Crystal record: Sn4Ge3 (C2/m)

The starting structure is that of Ni3Sn4 (C2/m), with Ni replaced by Ge.

Method
Structure relaxed by PBE in the program GPAW.

Computing times, on virtual CPUs of a shared server
Method | k-points | One run
PBE (GPAW) | 9×9×6 | 2.4 min on 8 CPUs
One run is the wall time to compute the 7-atom cell from scratch, at fixed geometry with those k-points, plus any analysis of its bands, orbitals and charges, which differs between methods.

The density of states is a broadened average over interpolated bands, and can be 20% or more from the value at the Fermi level itself.

Structure
The crystal is monoclinic (C2/m). Its primitive cell in JSON:
{"lattice_angstrom": [[6.6782, -2.1828, -0.8754], [6.6782, 2.1828, -0.8754], [-2.1241, 0.0, 6.393]], "species": ["Ge", "Ge", "Ge", "Sn", "Sn", "Sn", "Sn"], "fractional": [[0.0, 0.0, 0.0], [0.7754, 0.7754, 0.6741], [0.2246, 0.2246, 0.3259], [0.5429, 0.5429, 0.3209], [0.4571, 0.4571, 0.6791], [0.828, 0.828, 0.1798], [0.172, 0.172, 0.8202]]}

Properties
Method | Formation energy (eV/atom) | Volume per atom (Å³) | Density of states at E_F (states/eV per atom)
PBE | 0.186 | 25.47 | 0.47

It has no band gap in PBE, and the states at the Fermi level are mainly Sn p and Ge p. The machine-learned potential PET-MAD-S 1.6 has no result, as it relaxes the parent to another structure.

Stability
In PBE it is unstable against its elements.